Relaxed structures: SnGeO4

Biaxial strain was applied to SnGeO4 in the (001) plane. Positive strain is tensile. Indices refer to the conventional cell of the ordered crystal (Pnc2). The atoms and the rest of the lattice relaxed, so that the only stress is the imposed one.

SnGeO4 (Pnc2), -3% biaxial strain in the (001) plane, relaxed in r2SCAN (VASP):
{"group": "Pnc2", "cell": {"a": 4.857, "b": 4.421, "c": 5.72}, "sites": [["Ge", "2a", 0, 0, 0.1653], ["O", "4c", 0.1569, 0.2479, 0.8898], ["O", "4c", 0.3123, 0.7179, 0.6111], ["Sn", "2b", 0.5, 0, 0.8328]]}

SnGeO4 (Pnc2), -3% biaxial strain in the (001) plane, relaxed in PBEsol (VASP):
{"group": "Pnc2", "cell": {"a": 4.866, "b": 4.428, "c": 5.736}, "sites": [["Ge", "2a", 0, 0, 0.1665], ["O", "4c", 0.1579, 0.2488, 0.8912], ["O", "4c", 0.3115, 0.7186, 0.6097], ["Sn", "2b", 0.5, 0, 0.8317]]}

SnGeO4 (Pnc2), -1.5% biaxial strain in the (001) plane, relaxed in r2SCAN (VASP):
{"group": "Pnc2", "cell": {"a": 4.932, "b": 4.489, "c": 5.626}, "sites": [["Ge", "2a", 0, 0, 0.1645], ["O", "4c", 0.1575, 0.2458, 0.8902], ["O", "4c", 0.3118, 0.7153, 0.612], ["Sn", "2b", 0.5, 0, 0.8312]]}

SnGeO4 (Pnc2), -1.5% biaxial strain in the (001) plane, relaxed in PBEsol (VASP):
{"group": "Pnc2", "cell": {"a": 4.942, "b": 4.496, "c": 5.638}, "sites": [["Ge", "2a", 0, 0, 0.1654], ["O", "4c", 0.1585, 0.2467, 0.8917], ["O", "4c", 0.311, 0.7159, 0.6106], ["Sn", "2b", 0.5, 0, 0.83]]}

SnGeO4 (Pnc2), +1.5% biaxial strain in the (001) plane, relaxed in r2SCAN (VASP):
{"group": "Pnc2", "cell": {"a": 5.082, "b": 4.626, "c": 5.468}, "sites": [["Ge", "2a", 0, 0, 0.1618], ["O", "4c", 0.1578, 0.2416, 0.89], ["O", "4c", 0.3116, 0.7103, 0.6146], ["Sn", "2b", 0.5, 0, 0.829]]}

SnGeO4 (Pnc2), +1.5% biaxial strain in the (001) plane, relaxed in PBEsol (VASP):
{"group": "Pnc2", "cell": {"a": 5.092, "b": 4.633, "c": 5.476}, "sites": [["Ge", "2a", 0, 0, 0.163], ["O", "4c", 0.1589, 0.2426, 0.8918], ["O", "4c", 0.3108, 0.7108, 0.6129], ["Sn", "2b", 0.5, 0, 0.8276]]}

SnGeO4 (Pnc2), +3% biaxial strain in the (001) plane, relaxed in r2SCAN (VASP):
{"group": "Pnc2", "cell": {"a": 5.157, "b": 4.694, "c": 5.404}, "sites": [["Ge", "2a", 0, 0, 0.1604], ["O", "4c", 0.1575, 0.2395, 0.8896], ["O", "4c", 0.3119, 0.7079, 0.6161], ["Sn", "2b", 0.5, 0, 0.8284]]}

SnGeO4 (Pnc2), +3% biaxial strain in the (001) plane, relaxed in PBEsol (VASP):
{"group": "Pnc2", "cell": {"a": 5.167, "b": 4.702, "c": 5.41}, "sites": [["Ge", "2a", 0, 0, 0.1614], ["O", "4c", 0.1587, 0.2405, 0.8914], ["O", "4c", 0.3112, 0.7083, 0.6144], ["Sn", "2b", 0.5, 0, 0.8269]]}

SnGeO4 (Pnc2), +3% biaxial strain in the (001) plane, other dimensions held, relaxed in r2SCAN (VASP):
{"group": "Pnc2", "cell": {"a": 5.157, "b": 4.694, "c": 5.541}, "sites": [["Ge", "2a", 0, 0, 0.1611], ["O", "4c", 0.1574, 0.239, 0.8871], ["O", "4c", 0.3122, 0.7084, 0.6165], ["Sn", "2b", 0.5, 0, 0.8316]]}

SnGeO4 (Pnc2), +3% biaxial strain in the (001) plane, other dimensions held, relaxed in PBEsol (VASP):
{"group": "Pnc2", "cell": {"a": 5.167, "b": 4.702, "c": 5.555}, "sites": [["Ge", "2a", 0, 0, 0.1615], ["O", "4c", 0.1584, 0.24, 0.8888], ["O", "4c", 0.3115, 0.7089, 0.6151], ["Sn", "2b", 0.5, 0, 0.8308]]}
